Relaxed structures: Ba2Au3Sb3O8

Hydrostatic pressure was applied to Ba2Au3Sb3O8. The atoms and the lattice relaxed at each pressure.

Ba2Au3Sb3O8 (R32), at 2.5 GPa, relaxed in PBE (Quantum ESPRESSO) (doubtful):
{"group": "R32", "cell": {"a": 8.999, "c": 11.108}, "sites": [["Au", "9e", 0, 0.7517, 0.5], ["Ba", "6c", 0, 0, 0.2567], ["O", "3a", 0, 0, 0], ["O", "3b", 0, 0, 0.5], ["O", "9d", 0, 0.495, 0], ["O", "9e", 0, 0.4994, 0.5], ["Sb", "9d", 0, 0.2533, 0]]}

Ba2Au3Sb3O8 (R32), at 5 GPa, relaxed in PBE (Quantum ESPRESSO) (doubtful):
{"group": "R32", "cell": {"a": 8.937, "c": 11.019}, "sites": [["Au", "9e", 0, 0.7515, 0.5], ["Ba", "6c", 0, 0, 0.2565], ["O", "3a", 0, 0, 0], ["O", "3b", 0, 0, 0.5], ["O", "9d", 0, 0.4973, 0], ["O", "9e", 0, 0.4992, 0.5], ["Sb", "9d", 0, 0.2534, 0]]}

Ba2Au3Sb3O8 (R32), at 7.5 GPa, relaxed in PBE (Quantum ESPRESSO) (doubtful):
{"group": "R32", "cell": {"a": 8.881, "c": 10.944}, "sites": [["Au", "9e", 0, 0.7514, 0.5], ["Ba", "6c", 0, 0, 0.2563], ["O", "3a", 0, 0, 0], ["O", "3b", 0, 0, 0.5], ["O", "9d", 0, 0.4986, 0], ["O", "9e", 0, 0.4991, 0.5], ["Sb", "9d", 0, 0.2534, 0]]}
